Computed properties of La4SnPbGe4 (P4/m)

La4SnPbGe4 was modelled from La2SnGe2 (P4/mbm) by replacing 50% of the Sn by Pb in an ordered pattern.

How was it computed?
r2SCAN: meta-GGA DFT (VASP), gave the structure
HSE06: hybrid DFT (VASP), at the r2SCAN geometry
PBEsol: plane-wave DFT (VASP), relaxed for itself
PET-MAD-S 1.6: machine-learned potential, relaxed for itself

Computing times, on virtual CPUs of a shared Intel Xeon server
Method | k-points | One run
r2SCAN (VASP) | 4×4×7 | 2.3 min on 8 CPUs
PBEsol (VASP) | 4×4×7 | 3.8 min on 4 CPUs
revTPSS (VASP) | 4×4×7 | 11 min on 1 CPU
MS-PBEl (VASP) | 4×4×7 | 2.6 min on 6 CPUs
HSE06 (VASP) | 4×4×8 | 32 min on 16 CPUs
PET-MAD-S 1.6 | n/a | under 1 s on 1 CPU
One run is the wall time to compute the 10-atom cell from scratch, at fixed geometry with those k-points, plus any analysis of its bands, orbitals and charges, which differs between methods. HSE06 (VASP) takes its exact exchange from every second k-point along each axis.

HSE06 tends to make a metal's bands too wide and its moments too large, so a GGA is often nearer to measurement. The density of states is a broadened average over interpolated bands, and can be 20% or more from the value at the Fermi level itself. The k-mesh alone can make changes of about 3% in the density of states, so its trend here is hardly resolved.

Where are the atoms?
Tetragonal, P4/m (No. 83), with a = 7.770 Å, c = 4.460 Å
Ge 4k (0.117, 0.387, 1/2)
Pb 1b (0, 0, 1/2)
Sn 1d (1/2, 1/2, 1/2)
La 4j (0.321, 0.183, 0)

What does the calculation predict?
Method | Formation energy (eV/atom) | Volume per atom (Å³) | Bulk modulus (GPa) | Density of states within 0.4 eV of E_F (states/eV per atom)
r2SCAN | −0.872 | 26.92 | n/a | 0.44
HSE06 | n/a | n/a | n/a | 0.33
PBEsol | −0.820 | 25.82 | n/a | 0.45
PET-MAD-S 1.6 | −0.874 | 26.71 | 55 | n/a

It has no band gap in r2SCAN. It has none in HSE06 either. r2SCAN in the program GPAW has no result, as it didn't converge within the allowed steps. PBEsol in the program GPAW has no result, as it didn't converge within the allowed steps.

What is known of its stability?
At 0 K, PET-MAD-S 1.6 finds no imaginary vibration in a supercell of 20 atoms.